Relaxed structures: ScGe2SbS5

A second layer was laid on a sheet of ScGe2SbS5, in different stackings. The atoms and the in-plane lattice relaxed, and the threefold axis kept the layers from sliding.

A sheet of ScGe2SbS5, relaxed in r2SCAN+rVV10:
9
Lattice="3.8026 0 0 -1.9013 3.2932 0 0 0 25.701" pbc="T T F"
S 0 2.195 6.669
Sb 0 0 8.12
S 1.901 1.098 9.994
Ge 0 2.195 11.509
S 0 0 13.091
Ge 1.901 1.098 14.621
S 0 2.195 16.211
Sc 0 0 17.905
S 1.901 1.098 19.065

A sheet of ScGe2SbS5, relaxed in rVV10:
9
Lattice="3.8683 0 0 -1.9342 3.35 0 0 0 25.701" pbc="T T F"
S 0 2.233 6.528
Sb 0 0 7.998
S 1.934 1.117 9.912
Ge 0 2.233 11.474
S 0 0 13.101
Ge 1.934 1.117 14.68
S 0 2.233 16.318
Sc 0 0 18.015
S 1.934 1.117 19.16

A sheet of ScGe2SbS5, two layers, parallel, S over S, relaxed in r2SCAN+rVV10:
18
Lattice="3.8009 0 0 -1.9005 3.2917 0 0 0 41.9642" pbc="T T F"
S 0 2.194 6.787
Sb 0 0 8.238
S 1.9 1.097 10.113
Ge 0 2.194 11.627
S 0 0 13.21
Ge 1.9 1.097 14.736
S 0 2.194 16.332
Sc 0 0 18.017
S 1.9 1.097 19.184
S 1.9 1.097 22.823
Sb 0 2.194 24.275
S 0 0 26.154
Ge 1.9 1.097 27.667
S 0 2.194 29.252
Ge 0 0 30.781
S 1.9 1.097 32.374
Sc 0 2.194 34.067
S 0 0 35.228

A sheet of ScGe2SbS5, two layers, parallel, S over S, relaxed in rVV10:
18
Lattice="3.8671 0 0 -1.9336 3.349 0 0 0 41.9642" pbc="T T F"
S 0 2.233 6.609
Sb 0 0 8.079
S 1.934 1.116 9.994
Ge 0 2.233 11.553
S 0 0 13.183
Ge 1.934 1.116 14.758
S 0 2.233 16.401
Sc 0 0 18.089
S 1.934 1.116 19.24
S 1.934 1.116 22.721
Sb 0 2.233 24.193
S 0 0 26.111
Ge 1.934 1.116 27.669
S 0 2.233 29.299
Ge 0 0 30.877
S 1.934 1.116 32.517
Sc 0 2.233 34.213
S 0 0 35.359

A sheet of ScGe2SbS5, two layers, parallel, S over Sc, relaxed in r2SCAN+rVV10:
18
Lattice="3.8029 0 0 -1.9015 3.2934 0 0 0 41.2642" pbc="T T F"
S 0 2.196 6.757
Sb 0 0 8.207
S 1.901 1.098 10.08
Ge 0 2.196 11.592
S 0 0 13.174
Ge 1.901 1.098 14.699
S 0 2.196 16.295
Sc 0 0 17.978
S 1.901 1.098 19.142
S 0 0 22.163
Sb 1.901 1.098 23.611
S 0 2.196 25.491
Ge 0 0 27.003
S 1.901 1.098 28.587
Ge 0 2.196 30.116
S 0 0 31.708
Sc 1.901 1.098 33.4
S 0 2.196 34.56

A sheet of ScGe2SbS5, two layers, parallel, S over Sc, relaxed in rVV10:
18
Lattice="3.8704 0 0 -1.9352 3.3518 0 0 0 41.2642" pbc="T T F"
S 0 2.235 6.549
Sb 0 0 8.017
S 1.935 1.117 9.931
Ge 0 2.235 11.489
S 0 0 13.118
Ge 1.935 1.117 14.691
S 0 2.235 16.333
Sc 0 0 18.021
S 1.935 1.117 19.165
S 0 0 22.093
Sb 1.935 1.117 23.561
S 0 2.235 25.478
Ge 0 0 27.036
S 1.935 1.117 28.665
Ge 0 2.235 30.242
S 0 0 31.881
Sc 1.935 1.117 33.576
S 0 2.235 34.72

A sheet of ScGe2SbS5, two layers, turned 180°, S over S, relaxed in r2SCAN+rVV10:
18
Lattice="3.8008 0 0 -1.9004 3.2916 0 0 0 41.9642" pbc="T T F"
S 0 2.194 6.802
Sb 0 0 8.254
S 1.9 1.097 10.129
Ge 0 2.194 11.642
S 0 0 13.225
Ge 1.9 1.097 14.752
S 0 2.194 16.348
Sc 0 0 18.033
S 1.9 1.097 19.199
S 1.9 1.097 22.807
Sb 0 0 24.259
S 0 2.194 26.138
Ge 1.9 1.097 27.652
S 0 0 29.236
Ge 0 2.194 30.765
S 1.9 1.097 32.358
Sc 0 0 34.051
S 0 2.194 35.212

A sheet of ScGe2SbS5, two layers, turned 180°, S over S, relaxed in rVV10:
18
Lattice="3.8671 0 0 -1.9336 3.349 0 0 0 41.9642" pbc="T T F"
S 0 2.233 6.629
Sb 0 0 8.099
S 1.934 1.116 10.013
Ge 0 2.233 11.573
S 0 0 13.202
Ge 1.934 1.116 14.777
S 0 2.233 16.419
Sc 0 0 18.107
S 1.934 1.116 19.257
S 1.934 1.116 22.703
Sb 0 0 24.175
S 0 2.233 26.092
Ge 1.934 1.116 27.651
S 0 0 29.28
Ge 0 2.233 30.858
S 1.934 1.116 32.497
Sc 0 0 34.193
S 0 2.233 35.339

A sheet of ScGe2SbS5, two layers, turned 180°, S over a deeper S, relaxed in r2SCAN+rVV10:
18
Lattice="3.8007 0 0 -1.9003 3.2915 0 0 0 41.2642" pbc="T T F"
S 0 2.194 6.724
Sb 0 0 8.175
S 1.9 1.097 10.05
Ge 0 2.194 11.562
S 0 0 13.146
Ge 1.9 1.097 14.67
S 0 2.194 16.271
Sc 0 0 17.951
S 1.9 1.097 19.123
S 0 2.194 22.183
Sb 1.9 1.097 23.633
S 0 0 25.517
Ge 0 2.194 27.03
S 1.9 1.097 28.617
Ge 0 0 30.145
S 0 2.194 31.739
Sc 1.9 1.097 33.432
S 0 0 34.594

A sheet of ScGe2SbS5, two layers, turned 180°, S over a deeper S, relaxed in rVV10:
18
Lattice="3.8686 0 0 -1.9343 3.3503 0 0 0 41.2642" pbc="T T F"
S 0 2.234 6.533
Sb 0 0 8.001
S 1.934 1.117 9.916
Ge 0 2.234 11.473
S 0 0 13.103
Ge 1.934 1.117 14.674
S 0 2.234 16.321
Sc 0 0 18.003
S 1.934 1.117 19.158
S 0 2.234 22.105
Sb 1.934 1.117 23.573
S 0 0 25.492
Ge 0 2.234 27.049
S 1.934 1.117 28.68
Ge 0 0 30.256
S 0 2.234 31.897
Sc 1.934 1.117 33.592
S 0 0 34.738
